Relaxed structures: FeCoNi

Films of FeCoNi with (11-20) faces were cut to different thicknesses. Each has the bulk's composition, and bare surfaces. The in-plane lattice was held at the bulk's, and all atoms relaxed.

The (11-20) surface of FeCoNi (P3m1), 3.8 Å film, spin-polarized, relaxed in PBE:
9
Lattice="6.2038 0 0 0 4.331 0 0 0 15.5005" pbc="T T F"
Co 4.124 0.75 6.636
Ni 6.19 2.152 6.589
Fe 2.078 3.582 6.554
Fe 2.049 1.445 7.75
Co 4.171 2.933 7.75
Ni 0.016 4.311 7.75
Co 4.124 0.75 8.864
Ni 6.19 2.152 8.912
Fe 2.078 3.582 8.947

The (11-20) surface of FeCoNi (P3m1), 5.0 Å film, spin-polarized, relaxed in PBE:
12
Lattice="6.2038 0 0 0 4.331 0 0 0 16.7508" pbc="T T F"
Fe 2.09 3.578 6.509
Ni 6.191 2.151 6.627
Co 4.132 0.765 6.69
Fe 2.041 1.425 7.704
Co 4.136 2.935 7.683
Ni 0.022 4.304 7.666
Fe 2.041 3.591 9.046
Co 4.136 0.77 9.068
Ni 0.022 2.139 9.084
Co 4.132 2.93 10.06
Ni 6.191 4.317 10.124
Fe 2.09 1.412 10.242

The (11-20) surface of FeCoNi (P3m1), 6.3 Å film, spin-polarized, relaxed in PBE:
15
Lattice="6.2038 0 0 0 4.331 0 0 0 18.001" pbc="T T F"
Fe 2.092 3.571 6.501
Ni 6.192 2.161 6.611
Co 4.121 0.76 6.665
Fe 2.05 1.43 7.682
Co 4.144 2.935 7.711
Ni 0.018 4.311 7.708
Co 4.15 0.738 9.001
Ni 6.2 2.149 9.001
Fe 2.046 3.591 9.001
Fe 2.05 1.43 10.319
Co 4.144 2.935 10.29
Ni 0.018 4.311 10.293
Co 4.121 0.76 11.336
Ni 6.192 2.161 11.39
Fe 2.092 3.571 11.5
